Orthorhombic RhCo2Cu2B2 from first principles

The starting structure is that of Li2Rh3B2 (Pbam), with the Rh on one of its sites replaced by Co, and Li replaced by Cu.

VASP relaxed the atoms and the lattice in PBE, with PBE PAW potentials (B, Co, Cu, Rh_pv), a 520 eV cutoff, Gaussian smearing of 0.1 eV and 4×3×10 k-points along the computed cell's own vectors. The spins are collinear and spin–orbit coupling is left out, so no moment has an orbital part. An atom's moment is the part within a sphere round it, so the atoms' moments needn't add up to the cell's.

Computing times, on virtual CPUs of a shared server
Method | k-points | Work | Runs | Total CPU time
PBE (VASP) | 4×3×10 | 1 cell of 14 atoms, relaxed | 6 | 7.2 h
A total includes any relaxation, mostly from another method's geometry, and further runs for band edges, spin states, other properties or references, whose cells and meshes can differ.

The PBE formation energy is against the pure elements, each relaxed by the same method, and has no fitted corrections. In a test on known compounds, such values lay typically 0.05 eV per atom from measured enthalpies, and over 0.18 in one case of ten. It doesn't show whether the crystal is stable against other compounds.

Property | Method and value
Net spin moment of the 14-atom cell | PBE gives 0.00 μB
Formation energy | PBE gives −0.084 eV/atom
Volume | PBE gives 10.05 Å³ per atom

In PBE the state given has no atom with a moment of 0.1 μB or more, and no gap or one of under 0.1 eV. Its spins started with sizes of 2.5 μB on Co. The crystal was first relaxed from a start with parallel spins, and two other patterns of signs were then tried at that geometry. Both ended with much the same moments as the first. An order that wasn't tried may lie lower. The relaxation kept the symmetry of the atoms and their starting spins. Any distortions of under 0.02 Å were then averaged out.

The crystal is orthorhombic (Pbam). Its 14-atom cell in extended XYZ format, in Å:
14
Lattice="6.1367 0 0 0 8.6341 0 0 0 2.6546" pbc="T T T"
B 0.399 6.959 1.327
B 3.468 5.992 1.327
B 2.669 2.642 1.327
B 5.737 1.675 1.327
Co 2.078 6.875 0
Co 0.99 2.558 0
Co 4.059 1.759 0
Co 5.146 6.077 0
Cu 2.098 0.654 1.327
Cu 4.038 7.98 1.327
Cu 0.97 4.971 1.327
Cu 5.167 3.663 1.327
Rh 3.068 4.317 0
Rh 0 0 0

Spin moments in μB, in the same order of atoms:
PBE: 0.00 0.00 0.00 0.00 0.00 0.00 0.00 0.00 0.00 0.00 0.00 0.00 0.00 0.00